Relaxed structures: Mg3Al2N4

A uniaxial stress strained Mg3Al2N4 along [001]. Positive strain is tensile. Indices refer to the conventional cell of the ordered crystal (C2/c). The atoms and the rest of the lattice relaxed, so that the only stress is the imposed one.

Mg3Al2N4 (C2/c), -3% uniaxial strain along [001], relaxed in PBE (GPAW):
{"group": "C2/c", "cell": {"a": 10.026, "b": 7.375, "c": 5.326, "beta": 90.08}, "sites": [["Al", "8f", 0.1923, 0.3773, 0.1068], ["Mg", "4e", 0, 0.4038, 0.75], ["Mg", "8f", 0.1092, 0.1271, 0.5219], ["N", "8f", 0.1189, 0.1628, 0.9423], ["N", "8f", 0.1416, 0.4082, 0.4399]]}

Mg3Al2N4 (C2/c), -1.5% uniaxial strain along [001], relaxed in PBE (GPAW):
{"group": "C2/c", "cell": {"a": 10.021, "b": 7.319, "c": 5.409, "beta": 90.2}, "sites": [["Al", "8f", 0.191, 0.3766, 0.1069], ["Mg", "4e", 0, 0.4031, 0.75], ["Mg", "8f", 0.1107, 0.1258, 0.5274], ["N", "8f", 0.1194, 0.1628, 0.9375], ["N", "8f", 0.1412, 0.4082, 0.4368]]}

Mg3Al2N4 (C2/c), +1.5% uniaxial strain along [001], relaxed in PBE (GPAW):
{"group": "C2/c", "cell": {"a": 9.998, "b": 7.222, "c": 5.573, "beta": 90.53}, "sites": [["Al", "8f", 0.1889, 0.3753, 0.1066], ["Mg", "4e", 0, 0.4011, 0.75], ["Mg", "8f", 0.1137, 0.1237, 0.5346], ["N", "8f", 0.1201, 0.1629, 0.93], ["N", "8f", 0.1411, 0.4081, 0.4305]]}

Mg3Al2N4 (C2/c), +3% uniaxial strain along [001], relaxed in PBE (GPAW):
{"group": "C2/c", "cell": {"a": 9.991, "b": 7.176, "c": 5.656, "beta": 90.76}, "sites": [["Al", "8f", 0.1879, 0.3748, 0.1061], ["Mg", "4e", 0, 0.4003, 0.75], ["Mg", "8f", 0.1151, 0.1228, 0.5376], ["N", "8f", 0.1205, 0.1629, 0.9265], ["N", "8f", 0.1411, 0.408, 0.4272]]}

Mg3Al2N4 (C2/c), +3% uniaxial strain along [001], other dimensions held, relaxed in PBE (GPAW):
{"group": "C2/c", "cell": {"a": 10.008, "b": 7.27, "c": 5.656, "beta": 90.35}, "sites": [["Al", "8f", 0.1883, 0.375, 0.1056], ["Mg", "4e", 0, 0.4008, 0.75], ["Mg", "8f", 0.115, 0.1233, 0.5375], ["N", "8f", 0.1204, 0.1635, 0.9287], ["N", "8f", 0.1417, 0.409, 0.4281]]}
